Relaxed structures: Pb2CrWO6

A uniaxial stress strained Pb2CrWO6 along [110]. Positive strain is tensile. The atoms and the rest of the lattice relaxed, so that the only stress is the imposed one.

Pb2CrWO6 (Fm-3m), -1.6% uniaxial strain along [110], spin-polarized, relaxed in r2SCAN (VASP):
{"group": "Immm", "cell": {"a": 5.502, "b": 5.626, "c": 7.94}, "sites": [["Cr", "2a", 0, 0, 0], ["O", "4i", 0, 0, 0.2517], ["O", "8n", 0.2485, 0.2486, 0.5], ["Pb", "4j", 0, 0.5, 0.2518], ["W", "2c", 0, 0, 0.5]]}

Pb2CrWO6 (Fm-3m), -1.6% uniaxial strain along [110], spin-polarized, relaxed in PBEsol (VASP):
{"group": "Immm", "cell": {"a": 5.459, "b": 5.59, "c": 7.873}, "sites": [["Cr", "2a", 0, 0, 0], ["O", "4i", 0, 0, 0.2505], ["O", "8n", 0.25, 0.2499, 0.5], ["Pb", "4j", 0, 0.5, 0.252], ["W", "2c", 0, 0, 0.5]]}

Pb2CrWO6 (Fm-3m), -0.8% uniaxial strain along [110], spin-polarized, relaxed in r2SCAN (VASP):
{"group": "Immm", "cell": {"a": 5.546, "b": 5.608, "c": 7.924}, "sites": [["Cr", "2a", 0, 0, 0], ["O", "4i", 0, 0, 0.2517], ["O", "8n", 0.2484, 0.2485, 0.5], ["Pb", "4j", 0, 0.5, 0.251], ["W", "2c", 0, 0, 0.5]]}

Pb2CrWO6 (Fm-3m), -0.8% uniaxial strain along [110], spin-polarized, relaxed in PBEsol (VASP):
{"group": "Immm", "cell": {"a": 5.503, "b": 5.569, "c": 7.86}, "sites": [["Cr", "2a", 0, 0, 0], ["O", "4i", 0, 0, 0.2504], ["O", "8n", 0.2498, 0.2498, 0.5], ["Pb", "4j", 0, 0.5, 0.251], ["W", "2c", 0, 0, 0.5]]}

Pb2CrWO6 (Fm-3m), +0.8% uniaxial strain along [110], spin-polarized, relaxed in r2SCAN (VASP):
{"group": "Immm", "cell": {"a": 5.574, "b": 5.636, "c": 7.889}, "sites": [["Cr", "2a", 0, 0, 0], ["O", "4i", 0, 0, 0.2517], ["O", "8n", 0.2481, 0.2484, 0.5], ["Pb", "4j", 0, 0.5, 0.2512], ["W", "2c", 0, 0, 0.5]]}

Pb2CrWO6 (Fm-3m), +0.8% uniaxial strain along [110], spin-polarized, relaxed in PBEsol (VASP):
{"group": "Immm", "cell": {"a": 5.528, "b": 5.592, "c": 7.831}, "sites": [["Cr", "2a", 0, 0, 0], ["O", "4i", 0, 0, 0.2503], ["O", "8n", 0.2495, 0.2496, 0.5], ["Pb", "4j", 0, 0.5, 0.2511], ["W", "2c", 0, 0, 0.5]]}

Pb2CrWO6 (Fm-3m), +1.6% uniaxial strain along [110], spin-polarized, relaxed in r2SCAN (VASP):
{"group": "Immm", "cell": {"a": 5.558, "b": 5.68, "c": 7.872}, "sites": [["Cr", "2a", 0, 0, 0], ["O", "4i", 0, 0, 0.2517], ["O", "8n", 0.2477, 0.2486, 0.5], ["Pb", "4j", 0, 0.5, 0.2524], ["W", "2c", 0, 0, 0.5]]}

Pb2CrWO6 (Fm-3m), +1.6% uniaxial strain along [110], spin-polarized, relaxed in PBEsol (VASP):
{"group": "Immm", "cell": {"a": 5.508, "b": 5.636, "c": 7.816}, "sites": [["Cr", "2a", 0, 0, 0], ["O", "4i", 0, 0, 0.2503], ["O", "8n", 0.2493, 0.2495, 0.5], ["Pb", "4j", 0, 0.5, 0.2521], ["W", "2c", 0, 0, 0.5]]}

Pb2CrWO6 (Fm-3m), +1.6% uniaxial strain along [110], other dimensions held, spin-polarized, relaxed in r2SCAN (VASP):
{"group": "Immm", "cell": {"a": 5.591, "b": 5.68, "c": 7.907}, "sites": [["Cr", "2a", 0, 0, 0], ["O", "4i", 0, 0, 0.252], ["O", "8n", 0.2475, 0.2482, 0.5], ["Pb", "4j", 0, 0.5, 0.2519], ["W", "2c", 0, 0, 0.5]]}

Pb2CrWO6 (Fm-3m), +1.6% uniaxial strain along [110], other dimensions held, spin-polarized, relaxed in PBEsol (VASP):
{"group": "Immm", "cell": {"a": 5.548, "b": 5.636, "c": 7.846}, "sites": [["Cr", "2a", 0, 0, 0], ["O", "4i", 0, 0, 0.2506], ["O", "8n", 0.249, 0.2492, 0.5], ["Pb", "4j", 0, 0.5, 0.2516], ["W", "2c", 0, 0, 0.5]]}
